Relaxed structures: SrSnO3

In SrSnO3, one Sn atom in 8 was replaced by Al, Zr or In. All runs used one cell of 40 atoms, in which the atoms and the lattice relaxed.

SrSnO3 (Pnma), relaxed in optB88-vdW (CP2K):
{"group": "Pnma", "cell": {"a": 5.838, "b": 8.213, "c": 5.808}, "sites": [["O", "4c", 0.0216, 0.75, 0.5786], ["O", "8d", 0.2122, 0.5414, 0.2109], ["Sn", "4b", 0, 0, 0.5], ["Sr", "4c", 0.0338, 0.25, 0.9928]]}

Al substituting for Sn in SrSnO3 (Pnma), 1 in 8, spin-polarized, relaxed in r2SCAN (our DFT code):
{"group": "P-1", "cell": {"a": 8.043, "b": 8.047, "c": 9.823, "alpha": 113.99, "beta": 113.93, "gamma": 90.14}, "sites": [["Al", "1a", 0, 0, 0], ["O", "2i", 0.0025, 0.7462, 0.9785], ["O", "2i", 0.0184, 0.8071, 0.5355], ["O", "2i", 0.0967, 0.6563, 0.2507], ["O", "2i", 0.1395, 0.1, 0.2396], ["O", "2i", 0.1961, 0.4828, 0.4655], ["O", "2i", 0.2315, 0.0039, 0.9826], ["O", "2i", 0.27, 0.5033, 0.0397], ["O", "2i", 0.3047, 0.0146, 0.5292], ["O", "2i", 0.3312, 0.4043, 0.7505], ["O", "2i", 0.3968, 0.8347, 0.7515], ["O", "2i", 0.489, 0.6997, 0.4754], ["O", "2i", 0.4957, 0.229, 0.9597], ["Sn", "1c", 0, 0.5, 0], ["Sn", "1d", 0.5, 0, 0], ["Sn", "1e", 0.5, 0.5, 0], ["Sn", "2i", 0.2481, 0.2504, 0.5006], ["Sn", "2i", 0.2503, 0.7501, 0.5013], ["Sr", "2i", 0.1288, 0.6456, 0.7585], ["Sr", "2i", 0.1335, 0.1338, 0.759], ["Sr", "2i", 0.3538, 0.362, 0.2461], ["Sr", "2i", 0.3573, 0.8693, 0.2449]]}

Al substituting for Sn in SrSnO3 (Pnma), 1 in 8, spin-polarized, relaxed in PBEsol (our DFT code):
{"group": "P-1", "cell": {"a": 8.036, "b": 8.038, "c": 9.818, "alpha": 114.01, "beta": 114.04, "gamma": 90.01}, "sites": [["Al", "1e", 0.5, 0.5, 0], ["O", "2i", 0.0023, 0.2275, 0.9553], ["O", "2i", 0.0193, 0.3087, 0.5388], ["O", "2i", 0.0952, 0.1774, 0.2491], ["O", "2i", 0.1624, 0.5953, 0.2504], ["O", "2i", 0.1938, 0.9868, 0.47], ["O", "2i", 0.2455, 0.5074, 0.9757], ["O", "2i", 0.2732, 0.9989, 0.0449], ["O", "2i", 0.3117, 0.521, 0.5398], ["O", "2i", 0.328, 0.8995, 0.7513], ["O", "2i", 0.4015, 0.3564, 0.7599], ["O", "2i", 0.4835, 0.1895, 0.4663], ["O", "2i", 0.4915, 0.2701, 0.021], ["Sn", "1a", 0, 0, 0], ["Sn", "1c", 0, 0.5, 0], ["Sn", "1d", 0.5, 0, 0], ["Sn", "2i", 0.2497, 0.252, 0.4988], ["Sn", "2i", 0.25, 0.7507, 0.5014], ["Sr", "2i", 0.1415, 0.151, 0.7531], ["Sr", "2i", 0.1508, 0.6308, 0.7584], ["Sr", "2i", 0.3645, 0.3626, 0.2403], ["Sr", "2i", 0.3665, 0.8544, 0.2455]]}

Zr substituting for Sn in SrSnO3 (Pnma), 1 in 8, relaxed in r2SCAN (our DFT code):
{"group": "P-1", "cell": {"a": 8.115, "b": 8.115, "c": 9.925, "alpha": 114.12, "beta": 114.03, "gamma": 90.12}, "sites": [["O", "2i", 0.0141, 0.2309, 0.9668], ["O", "2i", 0.0181, 0.7369, 0.5371], ["O", "2i", 0.1007, 0.5885, 0.2528], ["O", "2i", 0.1663, 0.152, 0.2506], ["O", "2i", 0.2005, 0.9819, 0.4646], ["O", "2i", 0.2327, 0.9484, 0.9646], ["O", "2i", 0.2694, 0.5479, 0.0335], ["O", "2i", 0.2993, 0.5178, 0.5362], ["O", "2i", 0.3332, 0.3474, 0.7494], ["O", "2i", 0.4022, 0.9151, 0.7499], ["O", "2i", 0.4826, 0.7638, 0.4648], ["O", "2i", 0.4838, 0.267, 0.0354], ["Sn", "1a", 0, 0, 0], ["Sn", "1d", 0.5, 0, 0], ["Sn", "1e", 0.5, 0.5, 0], ["Sn", "2i", 0.2498, 0.2496, 0.5], ["Sn", "2i", 0.2502, 0.7502, 0.5009], ["Sr", "2i", 0.1356, 0.1072, 0.75], ["Sr", "2i", 0.1411, 0.6137, 0.7489], ["Sr", "2i", 0.3605, 0.8864, 0.2509], ["Sr", "2i", 0.367, 0.3902, 0.2522], ["Zr", "1c", 0, 0.5, 0]]}

Zr substituting for Sn in SrSnO3 (Pnma), 1 in 8, relaxed in PBEsol (our DFT code):
{"group": "P-1", "cell": {"a": 8.104, "b": 8.104, "c": 9.902, "alpha": 113.93, "beta": 114.07, "gamma": 90.33}, "sites": [["O", "2i", 0.0198, 0.8053, 0.5398], ["O", "2i", 0.0515, 0.7699, 0.036], ["O", "2i", 0.0844, 0.5996, 0.252], ["O", "2i", 0.1542, 0.1724, 0.2505], ["O", "2i", 0.2308, 0.0172, 0.96], ["O", "2i", 0.2343, 0.5198, 0.541], ["O", "2i", 0.2659, 0.9806, 0.4605], ["O", "2i", 0.2694, 0.4849, 0.0357], ["O", "2i", 0.3469, 0.3276, 0.7495], ["O", "2i", 0.4219, 0.9034, 0.75], ["O", "2i", 0.4428, 0.7304, 0.9602], ["O", "2i", 0.4795, 0.6939, 0.4601], ["Sn", "1a", 0, 0, 0], ["Sn", "1d", 0.5, 0, 0], ["Sn", "1e", 0.5, 0.5, 0], ["Sn", "2i", 0.2503, 0.7501, 0.501], ["Sn", "2i", 0.2506, 0.2502, 0.5], ["Sr", "2i", 0.1051, 0.1355, 0.7477], ["Sr", "2i", 0.1108, 0.6444, 0.749], ["Sr", "2i", 0.3877, 0.8558, 0.2502], ["Sr", "2i", 0.3959, 0.3623, 0.2491], ["Zr", "1c", 0, 0.5, 0]]}

In substituting for Sn in SrSnO3 (Pnma), 1 in 8, relaxed in optB88-vdW (CP2K):
{"group": "P-1", "cell": {"a": 8.259, "b": 8.26, "c": 10.09, "alpha": 114.04, "beta": 113.99, "gamma": 90.31}, "sites": [["In", "1c", 0, 0.5, 0], ["O", "2i", 0.0166, 0.2227, 0.9597], ["O", "2i", 0.0212, 0.7347, 0.5456], ["O", "2i", 0.1012, 0.5812, 0.2586], ["O", "2i", 0.1759, 0.1559, 0.2518], ["O", "2i", 0.1918, 0.9795, 0.4595], ["O", "2i", 0.2313, 0.9406, 0.9602], ["O", "2i", 0.2789, 0.5592, 0.0414], ["O", "2i", 0.3105, 0.523, 0.5458], ["O", "2i", 0.3223, 0.3465, 0.7483], ["O", "2i", 0.403, 0.9277, 0.7503], ["O", "2i", 0.4794, 0.2678, 0.0401], ["O", "2i", 0.4809, 0.7676, 0.4596], ["Sn", "1a", 0, 0, 0], ["Sn", "1d", 0.5, 0, 0], ["Sn", "1e", 0.5, 0.5, 0], ["Sn", "2i", 0.2499, 0.2504, 0.5001], ["Sn", "2i", 0.2512, 0.7512, 0.5032], ["Sr", "2i", 0.1369, 0.1069, 0.7515], ["Sr", "2i", 0.1436, 0.6111, 0.7522], ["Sr", "2i", 0.3516, 0.886, 0.2491], ["Sr", "2i", 0.3586, 0.3981, 0.2482]]}
